Relaxed structures: Pt2Sn3

Biaxial strain was applied to Pt2Sn3 in the (010) plane. Positive strain is tensile. The atoms and the rest of the lattice relaxed, so that the only stress is the imposed one.

Pt2Sn3 (P21/m), relaxed in BEEF-vdW (VASP):
{"group": "P2_1/m", "cell": {"a": 6.707, "b": 3.961, "c": 9.083, "beta": 94.1}, "sites": [["Pt", "2e", 0.1812, 0.75, 0.1745], ["Pt", "2e", 0.2957, 0.75, 0.5145], ["Sn", "2e", 0.0626, 0.25, 0.3593], ["Sn", "2e", 0.1977, 0.25, 0.9725], ["Sn", "2e", 0.4302, 0.25, 0.705]]}

Pt2Sn3 (P21/m), -1.5% biaxial strain in the (010) plane, relaxed in r2SCAN (VASP):
{"group": "P2_1/m", "cell": {"a": 6.492, "b": 4.042, "c": 8.66, "beta": 94.12}, "sites": [["Pt", "2e", 0.1852, 0.75, 0.1763], ["Pt", "2e", 0.2931, 0.75, 0.5158], ["Sn", "2e", 0.0713, 0.25, 0.3594], ["Sn", "2e", 0.1965, 0.25, 0.9784], ["Sn", "2e", 0.4217, 0.25, 0.7048]]}

Pt2Sn3 (P21/m), -1.5% biaxial strain in the (010) plane, relaxed in PBEsol (VASP):
{"group": "P2_1/m", "cell": {"a": 6.439, "b": 3.965, "c": 8.726, "beta": 94.45}, "sites": [["Pt", "2e", 0.1842, 0.75, 0.1773], ["Pt", "2e", 0.3001, 0.75, 0.513], ["Sn", "2e", 0.0653, 0.25, 0.3598], ["Sn", "2e", 0.1987, 0.25, 0.9781], ["Sn", "2e", 0.4203, 0.25, 0.707]]}

Pt2Sn3 (P21/m), -1.5% biaxial strain in the (010) plane, relaxed in BEEF-vdW (VASP):
{"group": "P2_1/m", "cell": {"a": 6.607, "b": 4.066, "c": 8.946, "beta": 94.11}, "sites": [["Pt", "2e", 0.1843, 0.75, 0.175], ["Pt", "2e", 0.2933, 0.75, 0.5153], ["Sn", "2e", 0.0696, 0.25, 0.359], ["Sn", "2e", 0.1975, 0.25, 0.9768], ["Sn", "2e", 0.4232, 0.25, 0.7032]]}

Pt2Sn3 (P21/m), +1.5% biaxial strain in the (010) plane, relaxed in r2SCAN (VASP):
{"group": "P2_1/m", "cell": {"a": 6.689, "b": 3.861, "c": 8.923, "beta": 94.12}, "sites": [["Pt", "2e", 0.1819, 0.75, 0.1746], ["Pt", "2e", 0.2947, 0.75, 0.5136], ["Sn", "2e", 0.0602, 0.25, 0.3596], ["Sn", "2e", 0.1958, 0.25, 0.9698], ["Sn", "2e", 0.4331, 0.25, 0.7064]]}

Pt2Sn3 (P21/m), +1.5% biaxial strain in the (010) plane, relaxed in PBEsol (VASP):
{"group": "P2_1/m", "cell": {"a": 6.635, "b": 3.773, "c": 8.992, "beta": 94.45}, "sites": [["Pt", "2e", 0.1806, 0.75, 0.1758], ["Pt", "2e", 0.3018, 0.75, 0.5111], ["Sn", "2e", 0.0541, 0.25, 0.36], ["Sn", "2e", 0.1975, 0.25, 0.9691], ["Sn", "2e", 0.4327, 0.25, 0.7091]]}

Pt2Sn3 (P21/m), +1.5% biaxial strain in the (010) plane, relaxed in BEEF-vdW (VASP):
{"group": "P2_1/m", "cell": {"a": 6.809, "b": 3.877, "c": 9.218, "beta": 94.11}, "sites": [["Pt", "2e", 0.179, 0.75, 0.1741], ["Pt", "2e", 0.296, 0.75, 0.5143], ["Sn", "2e", 0.0578, 0.25, 0.3592], ["Sn", "2e", 0.1967, 0.25, 0.969], ["Sn", "2e", 0.4367, 0.25, 0.7056]]}

Pt2Sn3 (P21/m), +3% biaxial strain in the (010) plane, relaxed in r2SCAN (VASP):
{"group": "P2_1/m", "cell": {"a": 6.788, "b": 3.787, "c": 9.055, "beta": 94.12}, "sites": [["Pt", "2e", 0.18, 0.75, 0.174], ["Pt", "2e", 0.2941, 0.75, 0.5135], ["Sn", "2e", 0.0567, 0.25, 0.3595], ["Sn", "2e", 0.1948, 0.25, 0.9666], ["Sn", "2e", 0.4385, 0.25, 0.7065]]}

Pt2Sn3 (P21/m), +3% biaxial strain in the (010) plane, relaxed in PBEsol (VASP):
{"group": "P2_1/m", "cell": {"a": 6.733, "b": 3.69, "c": 9.125, "beta": 94.45}, "sites": [["Pt", "2e", 0.1786, 0.75, 0.1753], ["Pt", "2e", 0.3016, 0.75, 0.5111], ["Sn", "2e", 0.0501, 0.25, 0.36], ["Sn", "2e", 0.1965, 0.25, 0.9657], ["Sn", "2e", 0.4388, 0.25, 0.7097]]}

Pt2Sn3 (P21/m), +3% biaxial strain in the (010) plane, relaxed in BEEF-vdW (VASP):
{"group": "P2_1/m", "cell": {"a": 6.909, "b": 3.8, "c": 9.354, "beta": 94.11}, "sites": [["Pt", "2e", 0.1775, 0.75, 0.1732], ["Pt", "2e", 0.2952, 0.75, 0.5144], ["Sn", "2e", 0.0543, 0.25, 0.359], ["Sn", "2e", 0.1958, 0.25, 0.9657], ["Sn", "2e", 0.4425, 0.25, 0.7054]]}

Pt2Sn3 (P21/m), +3% biaxial strain in the (010) plane, other dimensions held, relaxed in r2SCAN (VASP):
{"group": "P2_1/m", "cell": {"a": 6.788, "b": 3.954, "c": 9.055, "beta": 94.12}, "sites": [["Pt", "2e", 0.1818, 0.75, 0.175], ["Pt", "2e", 0.2841, 0.75, 0.5147], ["Sn", "2e", 0.0662, 0.25, 0.3587], ["Sn", "2e", 0.1921, 0.25, 0.9722], ["Sn", "2e", 0.4344, 0.25, 0.6987]]}

Pt2Sn3 (P21/m), +3% biaxial strain in the (010) plane, other dimensions held, relaxed in PBEsol (VASP):
{"group": "P2_1/m", "cell": {"a": 6.733, "b": 3.857, "c": 9.125, "beta": 94.45}, "sites": [["Pt", "2e", 0.179, 0.75, 0.1764], ["Pt", "2e", 0.2944, 0.75, 0.5124], ["Sn", "2e", 0.059, 0.25, 0.3598], ["Sn", "2e", 0.1942, 0.25, 0.9715], ["Sn", "2e", 0.4353, 0.25, 0.7035]]}

Pt2Sn3 (P21/m), +3% biaxial strain in the (010) plane, other dimensions held, relaxed in BEEF-vdW (VASP):
{"group": "P2_1/m", "cell": {"a": 6.909, "b": 3.961, "c": 9.354, "beta": 94.11}, "sites": [["Pt", "2e", 0.1779, 0.75, 0.1742], ["Pt", "2e", 0.287, 0.75, 0.5162], ["Sn", "2e", 0.0637, 0.25, 0.3587], ["Sn", "2e", 0.1938, 0.25, 0.9714], ["Sn", "2e", 0.4393, 0.25, 0.6986]]}
